Relaxed structures: SiO2

In SiO2, every O atom was replaced by S or Se. Each began in the structure of SiO2, and the atoms and the lattice relaxed within its symmetry.

SiO2 (Cc), relaxed in LDA (Quantum ESPRESSO):
{"group": "Cc", "cell": {"a": 5.043, "b": 8.491, "c": 8.187, "beta": 92.46}, "sites": [["O", "4a", 0.1108, 0.3288, 0.5247], ["O", "4a", 0.1397, 0.4323, 0.8273], ["O", "4a", 0.2766, 0.2806, 0.2309], ["O", "4a", 0.2786, 0.1441, 0.7654], ["Si", "4a", 0.0743, 0.2822, 0.7118], ["Si", "4a", 0.0773, 0.382, 0.3376]]}

SiO2 (Cc), relaxed in optB88-vdW (SIESTA):
{"group": "Cc", "cell": {"a": 4.981, "b": 8.26, "c": 8.035, "beta": 93.94}, "sites": [["O", "4a", 0.1361, 0.3225, 0.5246], ["O", "4a", 0.1575, 0.4083, 0.8451], ["O", "4a", 0.2548, 0.2931, 0.2107], ["O", "4a", 0.26, 0.1063, 0.7676], ["Si", "4a", 0.0708, 0.2627, 0.7112], ["Si", "4a", 0.0779, 0.3987, 0.3386]]}

SiS2 (Cc), relaxed in PBEsol (VASP):
{"group": "Cc", "cell": {"a": 5.819, "b": 9.797, "c": 9.661, "beta": 91.4}, "sites": [["S", "4a", 0.1988, 0.4278, 0.8565], ["S", "4a", 0.2048, 0.2473, 0.1727], ["S", "4a", 0.2085, 0.0977, 0.8074], ["S", "4a", 0.2113, 0.2629, 0.5114], ["Si", "4a", 0.0655, 0.2788, 0.7131], ["Si", "4a", 0.0683, 0.3689, 0.3365]]}

SiS2 (Cc), relaxed in LDA (Quantum ESPRESSO):
{"group": "Cc", "cell": {"a": 5.751, "b": 9.631, "c": 9.515, "beta": 91.43}, "sites": [["S", "4a", 0.2018, 0.2453, 0.1695], ["S", "4a", 0.2036, 0.4275, 0.8572], ["S", "4a", 0.2059, 0.0942, 0.811], ["S", "4a", 0.2133, 0.2578, 0.5105], ["Si", "4a", 0.0647, 0.277, 0.7134], ["Si", "4a", 0.0678, 0.3681, 0.3362]]}

SiS2 (Cc), relaxed in optB88-vdW (SIESTA):
{"group": "Cc", "cell": {"a": 5.894, "b": 9.729, "c": 9.668, "beta": 91.83}, "sites": [["S", "4a", 0.2018, 0.2445, 0.1679], ["S", "4a", 0.2059, 0.4272, 0.8584], ["S", "4a", 0.2069, 0.0914, 0.813], ["S", "4a", 0.2106, 0.2518, 0.5096], ["Si", "4a", 0.0644, 0.2755, 0.7129], ["Si", "4a", 0.0676, 0.3677, 0.3359]]}

SiSe2 (Cc), relaxed in PBEsol (VASP):
{"group": "Cc", "cell": {"a": 6.151, "b": 10.318, "c": 10.172, "beta": 91.6}, "sites": [["Se", "4a", 0.1984, 0.2393, 0.1668], ["Se", "4a", 0.2042, 0.0954, 0.8119], ["Se", "4a", 0.2064, 0.4308, 0.8602], ["Se", "4a", 0.2144, 0.2506, 0.51], ["Si", "4a", 0.0651, 0.2803, 0.7137], ["Si", "4a", 0.0688, 0.3641, 0.3351]]}

SiSe2 (Cc), relaxed in LDA (Quantum ESPRESSO):
{"group": "Cc", "cell": {"a": 6.073, "b": 10.133, "c": 9.991, "beta": 91.67}, "sites": [["Se", "4a", 0.1954, 0.2362, 0.163], ["Se", "4a", 0.2018, 0.0929, 0.8165], ["Se", "4a", 0.2114, 0.4317, 0.8604], ["Se", "4a", 0.2164, 0.245, 0.5093], ["Si", "4a", 0.064, 0.2791, 0.7141], ["Si", "4a", 0.0683, 0.3622, 0.3344]]}

SiSe2 (Cc), relaxed in optB88-vdW (SIESTA):
{"group": "Cc", "cell": {"a": 6.266, "b": 10.327, "c": 10.225, "beta": 92.21}, "sites": [["Se", "4a", 0.1973, 0.2362, 0.1629], ["Se", "4a", 0.2048, 0.0925, 0.8161], ["Se", "4a", 0.2107, 0.4321, 0.8622], ["Se", "4a", 0.2114, 0.2415, 0.509], ["Si", "4a", 0.0644, 0.2792, 0.7135], ["Si", "4a", 0.0685, 0.3619, 0.334]]}
